Computed properties of Zr2Ti2VN5 (R-3m)

The starting structure is that of TiN (Fm-3m), with 2/5 of the Ti replaced by Zr and 1/5 of the Ti replaced by V in one ordered arrangement.

How was it computed?
Structure relaxed by PBEsol in the program VASP. Relaxed separately: the machine-learned potential SevenNet-0.

Computing times, on virtual CPUs of a shared server
Method | k-points | One run
PBEsol (VASP) | 12×12×12 | 3.3 min on 6 CPUs
r2SCAN+rVV10 (VASP) | 12×12×12 | 7.8 min on 8 CPUs
SevenNet-0 | n/a | under 1 s on 1 CPU
One run is the wall time to compute the 10-atom cell from scratch, at fixed geometry with those k-points, plus any analysis of its bands, orbitals and charges, which differs between methods.

The density of states is a broadened average over interpolated bands, and can be 20% or more from the value at the Fermi level itself.

What does the calculation predict?
Method | Formation energy (eV/atom) | Volume per atom (Å³) | Bulk modulus (GPa) | Density of states at E_F (states/eV per atom)
PBEsol | −1.746 | 10.13 | n/a | 0.47
SevenNet-0 | −1.512 | 10.63 | 224 | n/a

It has no band gap in PBEsol, and the states at the Fermi level are mainly V d and Ti d.

What is known of its stability?
At 0 K, SevenNet-0 finds it unstable, with imaginary vibration in a supercell of 40 atoms (down to 99i cm⁻¹).

Where are the atoms?
{"space_group": "R-3m (No. 166, hexagonal axes)", "abc_angstrom": [3.062, 3.062, 37.421], "angles": [90, 90, 120], "sites": [["N", "3b", 0, 0, 0.5], ["N", "6c", 0, 0, 0.0929], ["N", "6c", 0, 0, 0.3032], ["Ti", "6c", 0, 0, 0.3947], ["V", "3a", 0, 0, 0], ["Zr", "6c", 0, 0, 0.2032]]}